Relaxed structures: Fe3Al

The outermost plane of Fe on both faces of a (110) film of Fe3Al was replaced by Li or Ru. The film has 16 atoms in its cell. They relaxed, at the in-plane lattice that an earlier step gave it.

A (110) film of Fe3Al, about 8 Å thick, spin-polarized, relaxed in PBE (GPAW):
16
Lattice="4.0712 0 0 0 5.7575 0 0 0 19.084" pbc="T T F"
Al 2.036 2.879 6.272
Fe 2.036 0 6.488
Fe 0 1.42 6.568
Fe 0 4.337 6.568
Fe 2.036 1.442 8.419
Fe 2.036 4.315 8.419
Al 0 0 8.641
Fe 0 2.879 8.57
Al 2.036 2.879 10.443
Fe 2.036 0 10.514
Fe 0 1.437 10.665
Fe 0 4.321 10.665
Fe 2.036 1.458 12.516
Fe 2.036 4.299 12.516
Fe 0 2.879 12.596
Al 0 0 12.812

A (110) film of Fe3Al, about 8 Å thick, with Li for the outermost Fe, spin-polarized, relaxed in PBE (GPAW):
16
Lattice="4.0712 0 0 0 5.7575 0 0 0 19.5362" pbc="T T F"
Li 0 1.519 5.914
Li 0 4.238 5.914
Li 2.036 0 6.71
Al 2.036 2.879 7.001
Al 0 0 8.464
Fe 0 2.879 8.613
Fe 2.036 1.386 8.967
Fe 2.036 4.372 8.967
Fe 0 1.493 10.569
Fe 0 4.265 10.569
Fe 2.036 0 10.923
Al 2.036 2.879 11.072
Al 0 0 12.536
Li 0 2.879 12.827
Li 2.036 1.359 13.622
Li 2.036 4.398 13.622

A (110) film of Fe3Al, about 8 Å thick, with Ru for the outermost Fe, spin-polarized, relaxed in PBE (GPAW):
16
Lattice="4.0712 0 0 0 5.7575 0 0 0 19.5362" pbc="T T F"
Al 2.036 2.879 6.171
Ru 2.036 0 6.573
Ru 0 1.499 6.769
Ru 0 4.258 6.769
Fe 2.036 1.504 8.606
Fe 2.036 4.253 8.606
Al 0 0 8.829
Fe 0 2.879 8.902
Fe 2.036 0 10.634
Al 2.036 2.879 10.707
Fe 0 1.375 10.93
Fe 0 4.383 10.93
Ru 2.036 1.379 12.767
Ru 2.036 4.378 12.767
Ru 0 2.879 12.964
Al 0 0 13.365
